Computed properties of InGaAsBi (P3m1)

This crystal was modelled from InGaAsSb (P3m1; itself made from GaSb by substitution) by replacing Sb by Bi.

PBE: plane-wave DFT (VASP), gave the structure
SevenNet-l3i5: machine-learned potential, relaxed for itself

Computing times, on virtual CPUs of a shared server
Method | k-points | One run
PBE (VASP) | 10×10×5 | 1.7 min on 1 CPU
r2SCAN (VASP) | 10×10×5 | 9.1 min on 1 CPU
HSEsol (VASP) | 5×5×3 | 8.8 min on 4 CPUs
SevenNet-l3i5 | n/a | under 1 s on 1 CPU
One run is the wall time to compute the 4-atom cell from scratch, at fixed geometry with those k-points, plus any analysis of its bands, orbitals and charges, which differs between methods.

A machine-learned potential finds that this structure, once disturbed, distorts and gains at least 6 meV per atom. The density of states is a broadened average over interpolated bands, and can be 20% or more from the value at the Fermi level itself. The Fermi velocity is from interpolated bands, which at times puts it 10 to 20% too low.

Formation energy (eV/atom): PBE gives −0.015, SevenNet-l3i5 gives −0.033
Volume per atom (Å³): PBE gives 31.59, SevenNet-l3i5 gives 31.96
Bulk modulus (GPa): SevenNet-l3i5 gives 37
Density of states at E_F (states/eV per atom): PBE gives 0.22
Mean Fermi velocity (10⁵ m/s): PBE gives 3.2

It has no band gap in PBE. With 13×13×7 k-points in place of 10×10×5, PBE gives a density of states at E_F of 0.27 states/eV per atom.

At 0 K, SevenNet-l3i5 finds a vibration that is very soft or unstable.

The crystal is trigonal (P3m1). Its primitive cell in POSCAR format:
InGaAsBi
1.0
4.4253 0 0
-2.2126 3.8324 0
0 0 7.4504
Ga As In Bi
1 1 1 1
Direct
0.6667 0.3333 0.9754
0 0 0.8903
0 0 0.5302
0.6667 0.3333 0.354